Relaxed structures: BP

Films of BP with (110) faces were cut to different thicknesses. Each has the bulk's composition, and bare surfaces. The in-plane lattice was held at the bulk's, and all atoms relaxed.

The (110) surface of BP (F-43m), 6.4 Å film, relaxed in PBEsol (Quantum ESPRESSO):
8
Lattice="4.5205 0 0 0 3.1965 0 0 0 17.7969" pbc="T T F"
P 3.38 0 6.361
B 2.439 1.598 6.849
B 4.451 0 8.07
P 1.031 1.598 8.104
P 3.291 0 9.693
B 2.191 1.598 9.727
B 0.179 0 10.948
P 1.12 1.598 11.436

The (110) surface of BP (F-43m), 9.6 Å film, relaxed in PBEsol (Quantum ESPRESSO):
12
Lattice="4.5205 0 0 0 3.1965 0 0 0 20.9949" pbc="T T F"
P 3.408 0 6.366
B 2.469 1.598 6.851
B 4.472 0 8.088
P 1.052 1.598 8.097
P 3.338 0 9.687
B 2.212 1.598 9.709
B 4.473 0 11.286
P 1.078 1.598 11.307
P 3.312 0 12.897
B 2.212 1.598 12.907
B 0.209 0 14.144
P 1.148 1.598 14.629

The (110) surface of BP (F-43m), 12.8 Å film, relaxed in PBEsol (Quantum ESPRESSO):
16
Lattice="4.5205 0 0 0 3.1965 0 0 0 24.1928" pbc="T T F"
P 3.423 0 6.367
B 2.483 1.598 6.85
B 4.485 0 8.091
P 1.065 1.598 8.097
P 3.353 0 9.69
B 2.227 1.598 9.708
B 4.479 0 11.295
P 1.087 1.598 11.299
P 3.348 0 12.894
B 2.219 1.598 12.897
B 4.487 0 14.485
P 1.093 1.598 14.503
P 3.326 0 16.096
B 2.225 1.598 16.102
B 0.223 0 17.343
P 1.163 1.598 17.826

The (110) surface of BP (F-43m), 16.0 Å film, relaxed in PBEsol (Quantum ESPRESSO):
20
Lattice="4.5205 0 0 0 3.1965 0 0 0 27.3908" pbc="T T F"
P 3.431 0 6.368
B 2.492 1.598 6.851
B 4.494 0 8.092
P 1.074 1.598 8.098
P 3.362 0 9.691
B 2.235 1.598 9.709
B 4.486 0 11.297
P 1.095 1.598 11.299
P 3.357 0 12.896
B 2.227 1.598 12.897
B 4.488 0 14.494
P 1.096 1.598 14.495
P 3.355 0 16.092
B 2.226 1.598 16.094
B 4.496 0 17.682
P 1.101 1.598 17.7
P 3.334 0 19.293
B 2.233 1.598 19.299
B 0.231 0 20.54
P 1.171 1.598 21.023
